Relaxed structures: Sc2MoGa5

In Sc2MoGa5, one Sc atom in 8 was replaced by Mg, Y or Zr. All runs used one cell of 32 atoms, in which the atoms and the lattice relaxed.

Sc2MoGa5 (I4mm), relaxed in HSE06:
{"group": "I4mm", "cell": {"a": 6.197, "c": 6.948}, "sites": [["Ga", "2a", 0, 0, 0.5401], ["Ga", "8c", 0.21, 0.21, 0.2465], ["Mo", "2a", 0, 0, 0.9108], ["Sc", "4b", 0, 0.5, 0.0007]]}

Mg substituting for Sc in Sc2MoGa5 (I4mm), 1 in 8, relaxed in r2SCAN:
{"group": "Fmm2", "cell": {"a": 12.114, "b": 12.608, "c": 13.882}, "sites": [["Ga", "8c", 0, 0.2468, 0.7703], ["Ga", "8d", 0.2498, 0, 0.0182], ["Ga", "16e", 0.1069, 0.149, 0.1244], ["Ga", "16e", 0.1077, 0.1456, 0.624], ["Ga", "16e", 0.1392, 0.103, 0.3714], ["Ga", "16e", 0.1439, 0.1025, 0.8742], ["Mg", "4a", 0, 0, 0.2381], ["Mo", "8c", 0, 0.2497, 0.4562], ["Mo", "8d", 0.2479, 0, 0.204], ["Sc", "4a", 0, 0, 0.0069], ["Sc", "4a", 0, 0, 0.5061], ["Sc", "4a", 0, 0, 0.7477], ["Sc", "8b", 0.25, 0.25, 0.2563], ["Sc", "8b", 0.25, 0.25, 0.496]]}

Mg substituting for Sc in Sc2MoGa5 (I4mm), 1 in 8, relaxed in PBEsol:
{"group": "Fmm2", "cell": {"a": 12.001, "b": 12.552, "c": 13.802}, "sites": [["Ga", "8c", 0, 0.2462, 0.7705], ["Ga", "8d", 0.2497, 0, 0.0185], ["Ga", "16e", 0.1081, 0.1489, 0.1238], ["Ga", "16e", 0.1089, 0.1449, 0.6238], ["Ga", "16e", 0.1382, 0.1035, 0.3712], ["Ga", "16e", 0.1429, 0.1029, 0.874], ["Mg", "4a", 0, 0, 0.2373], ["Mo", "8c", 0, 0.2498, 0.4578], ["Mo", "8d", 0.2472, 0, 0.2053], ["Sc", "4a", 0, 0, 0.0074], ["Sc", "4a", 0, 0, 0.5064], ["Sc", "4a", 0, 0, 0.7471], ["Sc", "8b", 0.25, 0.25, 0.2567], ["Sc", "8b", 0.25, 0.25, 0.4951]]}

Mg substituting for Sc in Sc2MoGa5 (I4mm), 1 in 8, relaxed in HSE06:
{"group": "Fmm2", "cell": {"a": 12.096, "b": 12.667, "c": 13.901}, "sites": [["Ga", "8c", 0, 0.248, 0.7714], ["Ga", "8d", 0.2493, 0, 0.0193], ["Ga", "16e", 0.1077, 0.149, 0.1242], ["Ga", "16e", 0.1082, 0.1463, 0.6238], ["Ga", "16e", 0.1386, 0.1025, 0.3716], ["Ga", "16e", 0.1432, 0.1023, 0.8737], ["Mg", "4a", 0, 0, 0.2363], ["Mo", "8c", 0, 0.2496, 0.4567], ["Mo", "8d", 0.2493, 0, 0.2042], ["Sc", "4a", 0, 0, 0.0071], ["Sc", "4a", 0, 0, 0.5076], ["Sc", "4a", 0, 0, 0.746], ["Sc", "8b", 0.25, 0.25, 0.2571], ["Sc", "8b", 0.25, 0.25, 0.4946]]}

Y substituting for Sc in Sc2MoGa5 (I4mm), 1 in 8, relaxed in r2SCAN:
{"group": "Fmm2", "cell": {"a": 12.322, "b": 12.521, "c": 13.976}, "sites": [["Ga", "8c", 0, 0.2475, 0.4802], ["Ga", "8d", 0.2481, 0, 0.7317], ["Ga", "16e", 0.1063, 0.1503, 0.1229], ["Ga", "16e", 0.1064, 0.1439, 0.6267], ["Ga", "16e", 0.1435, 0.1043, 0.877], ["Ga", "16e", 0.1469, 0.1046, 0.3791], ["Mo", "8c", 0, 0.2474, 0.7955], ["Mo", "8d", 0.2476, 0, 0.0461], ["Sc", "4a", 0, 0, 0.001], ["Sc", "4a", 0, 0, 0.501], ["Sc", "4a", 0, 0, 0.7489], ["Sc", "8b", 0.25, 0.25, 0.2514], ["Sc", "8b", 0.25, 0.25, 0.4974], ["Y", "4a", 0, 0, 0.2449]]}

Y substituting for Sc in Sc2MoGa5 (I4mm), 1 in 8, relaxed in PBEsol:
{"group": "Fmm2", "cell": {"a": 12.212, "b": 12.434, "c": 13.898}, "sites": [["Ga", "8c", 0, 0.2476, 0.4799], ["Ga", "8d", 0.2485, 0, 0.7312], ["Ga", "16e", 0.1072, 0.1433, 0.627], ["Ga", "16e", 0.1073, 0.1495, 0.1234], ["Ga", "16e", 0.1426, 0.105, 0.8774], ["Ga", "16e", 0.1458, 0.1054, 0.3793], ["Mo", "8c", 0, 0.2475, 0.7939], ["Mo", "8d", 0.2477, 0, 0.0445], ["Sc", "4a", 0, 0, 0.0017], ["Sc", "4a", 0, 0, 0.5014], ["Sc", "4a", 0, 0, 0.7489], ["Sc", "8b", 0.25, 0.25, 0.2519], ["Sc", "8b", 0.25, 0.25, 0.4974], ["Y", "4a", 0, 0, 0.245]]}

Y substituting for Sc in Sc2MoGa5 (I4mm), 1 in 8, relaxed in HSE06:
{"group": "Fmm2", "cell": {"a": 12.306, "b": 12.584, "c": 13.977}, "sites": [["Ga", "8c", 0, 0.2479, 0.479], ["Ga", "8d", 0.2486, 0, 0.7305], ["Ga", "16e", 0.1068, 0.1502, 0.1235], ["Ga", "16e", 0.1069, 0.1444, 0.6268], ["Ga", "16e", 0.1429, 0.104, 0.8771], ["Ga", "16e", 0.1463, 0.1042, 0.3793], ["Mo", "8c", 0, 0.2476, 0.7949], ["Mo", "8d", 0.2478, 0, 0.0458], ["Sc", "4a", 0, 0, 0.0023], ["Sc", "4a", 0, 0, 0.5022], ["Sc", "4a", 0, 0, 0.7479], ["Sc", "8b", 0.25, 0.25, 0.2528], ["Sc", "8b", 0.25, 0.25, 0.4967], ["Y", "4a", 0, 0, 0.2445]]}

Zr substituting for Sc in Sc2MoGa5 (I4mm), 1 in 8, relaxed in r2SCAN:
{"group": "Fmm2", "cell": {"a": 12.281, "b": 12.451, "c": 13.913}, "sites": [["Ga", "8c", 0, 0.2489, 0.9811], ["Ga", "8d", 0.2489, 0, 0.2317], ["Ga", "16e", 0.1057, 0.1456, 0.6266], ["Ga", "16e", 0.1064, 0.1466, 0.1251], ["Ga", "16e", 0.1441, 0.1047, 0.3777], ["Ga", "16e", 0.1442, 0.1041, 0.8759], ["Mo", "8c", 0, 0.2491, 0.2949], ["Mo", "8d", 0.2491, 0, 0.5454], ["Sc", "4a", 0, 0, 0.0016], ["Sc", "4a", 0, 0, 0.5018], ["Sc", "4a", 0, 0, 0.7474], ["Sc", "8b", 0.25, 0.25, 0.2513], ["Sc", "8b", 0.25, 0.25, 0.4975], ["Zr", "4a", 0, 0, 0.2473]]}

Zr substituting for Sc in Sc2MoGa5 (I4mm), 1 in 8, relaxed in PBEsol:
{"group": "Fmm2", "cell": {"a": 12.169, "b": 12.368, "c": 13.846}, "sites": [["Ga", "8c", 0, 0.249, 0.9806], ["Ga", "8d", 0.2488, 0, 0.2313], ["Ga", "16e", 0.1068, 0.145, 0.6271], ["Ga", "16e", 0.1074, 0.1458, 0.1255], ["Ga", "16e", 0.1431, 0.1054, 0.378], ["Ga", "16e", 0.1433, 0.1048, 0.8763], ["Mo", "8c", 0, 0.2493, 0.2932], ["Mo", "8d", 0.2491, 0, 0.5436], ["Sc", "4a", 0, 0, 0.0021], ["Sc", "4a", 0, 0, 0.5025], ["Sc", "4a", 0, 0, 0.7474], ["Sc", "8b", 0.25, 0.25, 0.252], ["Sc", "8b", 0.25, 0.25, 0.4976], ["Zr", "4a", 0, 0, 0.2472]]}

Zr substituting for Sc in Sc2MoGa5 (I4mm), 1 in 8, relaxed in HSE06:
{"group": "Fmm2", "cell": {"a": 12.272, "b": 12.511, "c": 13.909}, "sites": [["Ga", "8c", 0, 0.2486, 0.9801], ["Ga", "8d", 0.2485, 0, 0.2307], ["Ga", "16e", 0.1062, 0.1457, 0.6268], ["Ga", "16e", 0.1068, 0.1468, 0.1254], ["Ga", "16e", 0.1435, 0.1044, 0.3778], ["Ga", "16e", 0.1437, 0.1038, 0.876], ["Mo", "8c", 0, 0.2488, 0.2945], ["Mo", "8d", 0.2491, 0, 0.5448], ["Sc", "4a", 0, 0, 0.0031], ["Sc", "4a", 0, 0, 0.5031], ["Sc", "4a", 0, 0, 0.7469], ["Sc", "8b", 0.25, 0.25, 0.2525], ["Sc", "8b", 0.25, 0.25, 0.4969], ["Zr", "4a", 0, 0, 0.2468]]}
